Relaxed structures: CaGaAlS4

In CaGaAlS4, a fraction x of the S atoms was replaced by Se. Every composition used one cell of 14 atoms with 8 of these sites, and the atoms and the lattice relaxed.

CaGaAlS4 (Cmcm), relaxed in LDA (GPAW):
{"group": "Cmcm", "cell": {"a": 7.398, "b": 11.192, "c": 7.38}, "sites": [["Al", "4c", 0, 0.3608, 0.25], ["Ca", "4a", 0, 0, 0], ["Ga", "4c", 0, 0.3578, 0.75], ["S", "8f", 0, 0.2443, 0.0038], ["S", "8g", 0.2247, 0.4987, 0.25]]}

CaGaAlS4 (Cmcm), relaxed in HSE06 (our DFT code):
{"group": "Cmcm", "cell": {"a": 7.557, "b": 11.339, "c": 7.479}, "sites": [["Al", "4c", 0, 0.3623, 0.25], ["Ca", "4a", 0, 0, 0], ["Ga", "4c", 0, 0.3593, 0.75], ["S", "8f", 0, 0.2486, 0.0031], ["S", "8g", 0.2213, 0.4989, 0.25]]}

Ca2Ga2Al2Se3S5 (P1), relaxed in PBEsol (our DFT code) (doubtful: this method may have relaxed the cell to another structure than the given one):
14
Lattice="3.774 -5.7626 0.2083 3.7611 5.7544 -0.1985 0.0099 -0.2685 7.5653" pbc="T T T"
S 3.903 2.868 0.165
Al 3.822 -1.671 1.783
Se 2.026 -0.077 1.873
S 5.457 -0.075 1.917
Ga 3.803 1.564 2.02
S 3.822 -3.014 3.586
Ca 3.699 -5.733 4.042
Se 3.829 2.865 4.018
Ga 3.719 -1.799 5.493
S 2.049 -0.205 5.688
S 5.384 -0.193 5.67
Al 3.715 1.353 5.867
Se 3.941 -3.273 7.371
Ca 7.426 -0.444 7.522

Ca2Ga2Al2Se3S5 (P1), relaxed in r2SCAN+rVV10 (our DFT code):
14
Lattice="3.7952 -5.764 0.0606 3.7927 5.7626 -0.06 0.0007 -0.0797 7.5948" pbc="T T T"
S 3.868 2.858 0.021
Al 3.852 -1.614 1.894
Se 2.053 -0.028 1.897
S 5.491 -0.023 1.9
Ga 3.834 1.615 1.912
S 3.859 -2.901 3.73
Ca 3.716 -5.663 3.896
Se 3.865 2.939 3.891
Ga 3.746 -1.657 5.617
S 2.072 -0.052 5.698
S 5.427 -0.056 5.695
Al 3.754 1.492 5.78
Se 3.874 -3.06 7.541
Ca 3.71 5.541 7.493

Ca2Ga2Al2Se3S5 (P1), relaxed in HSE06 (our DFT code):
14
Lattice="3.8215 -5.8004 0.0336 3.8188 5.7989 -0.0325 0.0012 -0.0439 7.6365" pbc="T T T"
S 3.889 2.859 -0.01
Al 3.877 -1.609 1.93
Se 2.076 -0.021 1.908
S 5.519 -0.018 1.91
Ga 3.86 1.627 1.897
S 3.885 -2.884 3.778
Ca 3.741 -5.675 3.887
Se 3.891 2.957 3.885
Ga 3.777 -1.633 5.671
S 2.1 -0.023 5.728
S 5.461 -0.025 5.728
Al 3.783 1.522 5.79
Se 3.896 -3.025 7.616
Ca 3.737 5.607 7.564

CaGaAlSe2S2 (P21), relaxed in PBEsol (our DFT code):
{"group": "P2_1", "cell": {"a": 6.936, "b": 7.603, "c": 6.937, "beta": 113.02}, "sites": [["Al", "2a", 0.3754, 0.7552, 0.6518], ["Ca", "2a", 0.0133, 0.9998, 0.988], ["Ga", "2a", 0.3466, 0.2457, 0.6297], ["S", "2a", 0.2481, 0.9971, 0.7479], ["S", "2a", 0.2717, 0.2505, 0.2714], ["Se", "2a", 0.2409, 0.5024, 0.7622], ["Se", "2a", 0.2781, 0.7495, 0.2792]]}

CaGaAlSe2S2 (P21), relaxed in LDA (GPAW):
{"group": "P2_1", "cell": {"a": 6.869, "b": 7.545, "c": 6.875, "beta": 113.18}, "sites": [["Al", "2a", 0.3754, 0.7551, 0.6533], ["Ca", "2a", 0.0121, 0.9997, 0.9883], ["Ga", "2a", 0.3463, 0.2462, 0.6305], ["S", "2a", 0.2473, 0.9961, 0.7506], ["S", "2a", 0.2703, 0.2501, 0.2692], ["Se", "2a", 0.238, 0.503, 0.7622], ["Se", "2a", 0.2769, 0.7498, 0.2793]]}

CaGaAlSe2S2 (P21), relaxed in r2SCAN+rVV10 (our DFT code):
{"group": "P2_1", "cell": {"a": 6.942, "b": 7.618, "c": 6.947, "beta": 112.83}, "sites": [["Al", "2a", 0.3748, 0.7553, 0.6508], ["Ca", "2a", 0.0121, 0.9997, 0.9881], ["Ga", "2a", 0.3473, 0.2455, 0.6297], ["S", "2a", 0.2504, 0.9971, 0.7481], ["S", "2a", 0.2734, 0.2501, 0.2725], ["Se", "2a", 0.2412, 0.5024, 0.7593], ["Se", "2a", 0.2785, 0.7499, 0.2799]]}

CaGaAlSe2S2 (P21), relaxed in HSE06 (our DFT code):
{"group": "P2_1", "cell": {"a": 6.986, "b": 7.658, "c": 6.993, "beta": 112.76}, "sites": [["Al", "2a", 0.3747, 0.7555, 0.6497], ["Ca", "2a", 0.0128, 0.9997, 0.9876], ["Ga", "2a", 0.3486, 0.2454, 0.6297], ["S", "2a", 0.252, 0.9968, 0.7467], ["S", "2a", 0.2756, 0.2501, 0.2742], ["Se", "2a", 0.2427, 0.5028, 0.7579], ["Se", "2a", 0.2787, 0.7498, 0.2808]]}

Ca2Ga2Al2Se7S (Pm), relaxed in PBEsol (our DFT code):
{"group": "Pm", "cell": {"a": 7.052, "b": 7.771, "c": 7.054, "beta": 113.42}, "sites": [["Al", "1a", 0.3592, 0, 0.6299], ["Al", "1b", 0.6476, 0.5, 0.3695], ["Ca", "2c", 0.0157, 0.2445, 0.0155], ["Ga", "1a", 0.6367, 0, 0.3578], ["Ga", "1b", 0.3662, 0.5, 0.6519], ["S", "1a", 0.2823, 0, 0.2821], ["Se", "1a", 0.7285, 0, 0.7292], ["Se", "1b", 0.2807, 0.5, 0.281], ["Se", "1b", 0.7377, 0.5, 0.738], ["Se", "2c", 0.2265, 0.2459, 0.7388], ["Se", "2c", 0.7383, 0.2514, 0.226]]}

Ca2Ga2Al2Se7S (Pm), relaxed in r2SCAN+rVV10 (our DFT code):
{"group": "Pm", "cell": {"a": 7.065, "b": 7.783, "c": 7.067, "beta": 113.28}, "sites": [["Al", "1a", 0.6325, 0, 0.3553], ["Al", "1b", 0.3719, 0.5, 0.6418], ["Ca", "2c", 0.9883, 0.2553, 0.9882], ["Ga", "1a", 0.3505, 0, 0.6353], ["Ga", "1b", 0.6435, 0.5, 0.3656], ["S", "1b", 0.7187, 0.5, 0.7191], ["Se", "1a", 0.2658, 0, 0.2655], ["Se", "1a", 0.7207, 0, 0.7207], ["Se", "1b", 0.2734, 0.5, 0.2745], ["Se", "2c", 0.2565, 0.2543, 0.7661], ["Se", "2c", 0.7666, 0.2488, 0.2569]]}

Ca2Ga2Al2Se7S (Pm), relaxed in HSE06 (our DFT code):
{"group": "Pm", "cell": {"a": 7.115, "b": 7.829, "c": 7.116, "beta": 113.24}, "sites": [["Al", "1a", 0.6324, 0, 0.3562], ["Al", "1b", 0.3725, 0.5, 0.6413], ["Ca", "2c", 0.9884, 0.2551, 0.9882], ["Ga", "1a", 0.3518, 0, 0.6352], ["Ga", "1b", 0.6425, 0.5, 0.3661], ["S", "1b", 0.7172, 0.5, 0.718], ["Se", "1a", 0.2679, 0, 0.267], ["Se", "1a", 0.7202, 0, 0.7196], ["Se", "1b", 0.2743, 0.5, 0.2761], ["Se", "2c", 0.2577, 0.2546, 0.7641], ["Se", "2c", 0.7645, 0.2485, 0.258]]}

CaGaAlSe4 (Cmcm), relaxed in PBEsol (our DFT code):
{"group": "Cmcm", "cell": {"a": 7.834, "b": 11.855, "c": 7.797}, "sites": [["Al", "4c", 0, 0.3614, 0.25], ["Ca", "4a", 0, 0, 0], ["Ga", "4c", 0, 0.358, 0.75], ["Se", "8f", 0, 0.2432, 0.0026], ["Se", "8g", 0.226, 0.5, 0.75]]}

CaGaAlSe4 (Cmcm), relaxed in LDA (GPAW):
{"group": "Cmcm", "cell": {"a": 7.741, "b": 11.746, "c": 7.73}, "sites": [["Al", "4c", 0, 0.3607, 0.25], ["Ca", "4a", 0, 0, 0], ["Ga", "4c", 0, 0.3575, 0.75], ["Se", "8f", 0, 0.2417, 0.003], ["Se", "8g", 0.2271, 0.4997, 0.25]]}

CaGaAlSe4 (Cmcm), relaxed in r2SCAN+rVV10 (our DFT code):
{"group": "Cmcm", "cell": {"a": 7.859, "b": 11.854, "c": 7.81}, "sites": [["Al", "4c", 0, 0.3616, 0.25], ["Ca", "4a", 0, 0, 0], ["Ga", "4c", 0, 0.3584, 0.75], ["Se", "8f", 0, 0.2445, 0.0026], ["Se", "8g", 0.2252, 0.4997, 0.25]]}

CaGaAlSe4 (Cmcm), relaxed in TM (VASP):
{"group": "Cmcm", "cell": {"a": 7.87, "b": 11.863, "c": 7.801}, "sites": [["Al", "4c", 0, 0.3615, 0.25], ["Ca", "4a", 0, 0, 0], ["Ga", "4c", 0, 0.3594, 0.75], ["Se", "8f", 0, 0.2444, 0.0026], ["Se", "8g", 0.2249, 0.4991, 0.25]]}

CaGaAlSe4 (Cmcm), relaxed in HSE06 (our DFT code):
{"group": "Cmcm", "cell": {"a": 7.923, "b": 11.935, "c": 7.854}, "sites": [["Al", "4c", 0, 0.3622, 0.25], ["Ca", "4a", 0, 0, 0], ["Ga", "4c", 0, 0.359, 0.75], ["Se", "8f", 0, 0.246, 0.0029], ["Se", "8g", 0.2238, 0.4995, 0.25]]}
